Relaxed structures: Ti8C2N

Films of Ti8C2N with (001) faces were cut to different thicknesses. Each has the bulk's composition, and bare surfaces. Indices refer to the conventional cell of the ordered crystal (C2/m). The in-plane lattice was held at the bulk's, and all atoms relaxed.

Ti8C2N (C2/m), relaxed in PBEsol (VASP):
{"group": "C2/m", "cell": {"a": 9.422, "b": 7.045, "c": 4.482, "beta": 90.92}, "sites": [["C", "4i", 0.1127, 0.5, 0.2538], ["N", "2a", 0, 0, 0], ["Ti", "4i", 0.109, 0.5, 0.7521], ["Ti", "4i", 0.1718, 0, 0.7365], ["Ti", "8j", 0.1064, 0.207, 0.2387]]}

The (001) surface of Ti8C2N (C2/m), 4.5 Å film, relaxed in r2SCAN (VASP):
11
Lattice="5.9301 -0.0082 0 -1.6849 5.6857 0 0 0 15.3621" pbc="T T F"
C 1.236 3.502 6.357
Ti -0.391 4.718 6.413
Ti -0.028 1.884 6.74
Ti 2.43 5.172 6.74
Ti 2.922 2.241 6.778
N 5.872 0.035 7.681
Ti 1.698 0.593 8.622
Ti 1.206 3.524 8.585
Ti 4.157 3.881 8.622
Ti 4.519 1.047 8.949
C 2.893 2.263 9.005

The (001) surface of Ti8C2N (C2/m), 4.5 Å film, relaxed in PBEsol (VASP):
11
Lattice="5.8824 -0.0002 0 -1.6638 5.6422 0 0 0 15.3621" pbc="T T F"
C 1.23 3.479 6.385
Ti -0.406 4.702 6.429
Ti 0.003 1.854 6.726
Ti 2.441 5.115 6.726
Ti 2.905 2.226 6.793
N 5.825 0.043 7.681
Ti 1.662 0.614 8.636
Ti 1.198 3.502 8.569
Ti 4.1 3.875 8.636
Ti 4.509 1.027 8.934
C 2.873 2.25 8.977

The (001) surface of Ti8C2N (C2/m), 9.0 Å film, relaxed in r2SCAN (VASP):
22
Lattice="5.9301 -0.0082 0 -1.6849 5.6857 0 0 0 19.844" pbc="T T F"
Ti -0.406 4.729 6.391
C 1.239 3.5 6.473
Ti 0.047 1.805 6.584
Ti 2.527 5.122 6.584
Ti 2.91 2.25 6.779
N 5.901 0.014 7.588
Ti 1.627 0.609 8.691
Ti 4.121 3.945 8.691
Ti 4.582 1 8.846
Ti 1.2 3.528 8.812
C 2.925 2.239 8.865
Ti 2.87 2.28 11.032
C 1.145 3.57 10.979
Ti -0.512 4.809 10.998
Ti -0.051 1.864 11.153
Ti 2.443 5.199 11.153
N 5.784 0.101 12.256
Ti 1.16 3.559 13.065
Ti 1.543 0.687 13.26
Ti 4.023 4.004 13.26
C 2.831 2.309 13.371
Ti 4.476 1.079 13.453

The (001) surface of Ti8C2N (C2/m), 9.0 Å film, relaxed in PBEsol (VASP):
22
Lattice="5.8824 -0.0002 0 -1.6638 5.6422 0 0 0 19.844" pbc="T T F"
Ti -0.392 4.691 6.412
C 1.241 3.47 6.532
Ti 0.053 1.798 6.628
Ti 2.509 5.083 6.628
Ti 2.9 2.23 6.819
N 5.861 0.016 7.611
Ti 1.631 0.595 8.694
Ti 4.109 3.909 8.694
Ti 1.2 3.501 8.821
Ti 4.562 0.987 8.868
C 2.91 2.223 8.888
Ti 2.845 2.271 11.023
C 1.135 3.549 10.956
Ti -0.517 4.785 10.976
Ti -0.064 1.862 11.149
Ti 2.414 5.177 11.149
N 5.73 0.113 12.233
Ti 1.145 3.542 13.025
Ti 1.536 0.689 13.216
Ti 3.992 3.974 13.216
C 2.804 2.301 13.312
Ti 4.437 1.081 13.432

The (001) surface of Ti8C2N (C2/m), 13.4 Å film, relaxed in r2SCAN (VASP):
33
Lattice="5.9301 -0.0082 0 -1.6849 5.6857 0 0 0 24.3258" pbc="T T F"
C 1.229 3.507 6.439
Ti -0.413 4.735 6.358
Ti 0.043 1.812 6.545
Ti 2.52 5.124 6.545
Ti 2.899 2.258 6.751
N 5.888 0.023 7.549
Ti 1.617 0.614 8.66
Ti 4.113 3.953 8.66
Ti 4.565 1.013 8.803
C 2.912 2.249 8.845
Ti 1.192 3.535 8.787
Ti 2.844 2.299 11.037
C 1.154 3.563 11.025
Ti -0.478 4.784 10.964
Ti -0.024 1.857 11.084
Ti 2.458 5.176 11.084
N 5.813 0.079 12.163
Ti 1.554 0.676 13.241
Ti 4.036 3.996 13.241
C 2.858 2.289 13.301
Ti 1.167 3.553 13.289
Ti 4.49 1.069 13.361
Ti 2.82 2.317 15.539
C 1.1 3.603 15.481
Ti -0.553 4.84 15.522
Ti -0.102 1.9 15.666
Ti 2.394 5.238 15.666
N 5.739 0.135 16.777
Ti 1.113 3.594 17.575
Ti 1.492 0.728 17.781
Ti 3.969 4.04 17.781
C 2.782 2.346 17.887
Ti 4.425 1.117 17.968

The (001) surface of Ti8C2N (C2/m), 13.4 Å film, relaxed in PBEsol (VASP):
33
Lattice="5.8824 -0.0002 0 -1.6638 5.6422 0 0 0 24.3258" pbc="T T F"
Ti -0.396 4.694 6.417
C 1.236 3.474 6.533
Ti 0.052 1.803 6.628
Ti 2.504 5.083 6.628
Ti 2.893 2.235 6.828
N 5.853 0.022 7.606
Ti 1.624 0.599 8.699
Ti 4.103 3.915 8.699
Ti 1.195 3.504 8.83
Ti 4.547 0.999 8.852
C 2.898 2.231 8.903
C 1.149 3.539 11.039
Ti -0.475 4.753 10.966
Ti -0.027 1.845 11.096
Ti 2.829 2.283 11.059
Ti 2.442 5.147 11.096
N 5.767 0.086 12.163
Ti 1.546 0.669 13.23
Ti 4.014 3.97 13.23
C 2.838 2.276 13.287
Ti 1.159 3.532 13.266
Ti 4.462 1.062 13.36
C 1.089 3.584 15.423
Ti 2.792 2.311 15.496
Ti -0.559 4.816 15.474
Ti -0.116 1.901 15.627
Ti 2.363 5.216 15.627
N 5.68 0.151 16.72
Ti 1.094 3.58 17.498
Ti 1.484 0.732 17.698
Ti 3.936 4.012 17.698
C 2.751 2.341 17.793
Ti 4.383 1.121 17.909
